Crystal record: Al5P2As2Sb (Cm)

The starting structure is that of AlP (F-43m), with 2/5 of the P replaced by As and 1/5 of the P replaced by Sb in one ordered arrangement.

How was it computed?
Structure relaxed by HSE06 in our DFT code. Relaxed separately: r2SCAN (our DFT code) and the machine-learned potential PET-OMAD-S.

Computing times, on virtual CPUs of a shared AMD EPYC server
Method | k-points | One run
HSE06 (our DFT code) | 7×7×7 | 2 min on 8 CPUs
HSE06 (VASP) | 4×4×4 | not given
r2SCAN (our DFT code) | 7×7×7 | 3.2 min on 1 CPU
SCAN (VASP) | 7×7×7 | not given
HSE12s (VASP) | 4×4×4 | not given
PET-OMAD-S | n/a | under 1 s on 1 CPU
One run is the wall time to compute the 10-atom cell from scratch, at fixed geometry with those k-points, plus any analysis of its bands, orbitals and charges, which differs between methods. Semilocal runs correct the energies, forces and stresses of HSE06 (VASP) and HSE12s (VASP) for a coarse k-mesh, and a single run's time leaves them out.

Spin-orbit coupling is left out of the properties listed below, though the crystal holds Sb. The formation energy's elemental references include orthorhombic P.

Where are the atoms?
The crystal is monoclinic (Cm). Its primitive cell in extended XYZ format, in Å:
10
Lattice="0 -4.0252 0 -6.6678 2.0126 0.0025 -1.8152 2.0126 -8.5818" pbc="T T T"
Al -1.789 -2.013 -8.421
Al -3.214 -2.013 -1.803
Al -5.979 0 -3.627
Al -2.362 0 -5.046
Al -5.439 2.013 -6.837
P -3.675 0 -3.045
P -6.638 2.013 -4.779
As -3.021 -2.013 -6.303
As -6.029 0 -8.128
Sb -0.628 -2.013 -1.346

What does the calculation predict?
Property | HSE06 | r2SCAN | PET-OMAD-S
Band gap (eV) | 1.47 | 1.18 | n/a
Formation energy (eV/atom) | −0.572 | −0.575 | −0.401
Volume per atom (Å³) | 23.04 | 23.05 | 22.91
Bulk modulus (GPa) | n/a | n/a | 69

In HSE06 the gap is indirect; the valence edge is mainly Sb p. PBEsol in our DFT code disagrees on the band gap, giving 0.76 eV.

What is known of its stability?
At 0 K, PBEsol in our DFT code finds no imaginary vibration at the zone centre.